Relaxed structures: SiO2

The crystal structure of SiO2 was changed from rutile to I-42d, anatase or P3121. The composition was held, and the atoms and the lattice relaxed within each structure's symmetry.

SiO2 (P42/mnm), relaxed in revPBE+D3(BJ) (Quantum ESPRESSO):
{"group": "P4_2/mnm", "cell": {"a": 4.179, "c": 2.672}, "sites": [["O", "4f", 0.1944, 0.8056, 0.5], ["Si", "2a", 0, 0, 0]]}

SiO2 (I-42d), relaxed in revPBE+D3(BJ) (Quantum ESPRESSO):
{"group": "I-42d", "cell": {"a": 4.81, "c": 7.329}, "sites": [["O", "8d", 0.1236, 0.25, 0.125], ["Si", "4a", 0, 0, 0]]}

SiO2 (I41/amd), relaxed in revPBE+D3(BJ) (Quantum ESPRESSO):
{"group": "I4_1/amd", "origin": 2, "cell": {"a": 3.491, "c": 8.394}, "sites": [["O", "8e", 0, 0.25, 0.0847], ["Si", "4a", 0, 0.25, 0.875]]}

SiO2 (P3121), relaxed in revPBE+D3(BJ) (Quantum ESPRESSO):
{"group": "P3_121", "cell": {"a": 4.868, "c": 5.383}, "sites": [["O", "6c", 0.1287, 0.7205, 0.4422], ["Si", "3a", 0, 0.4626, "2/3"]]}
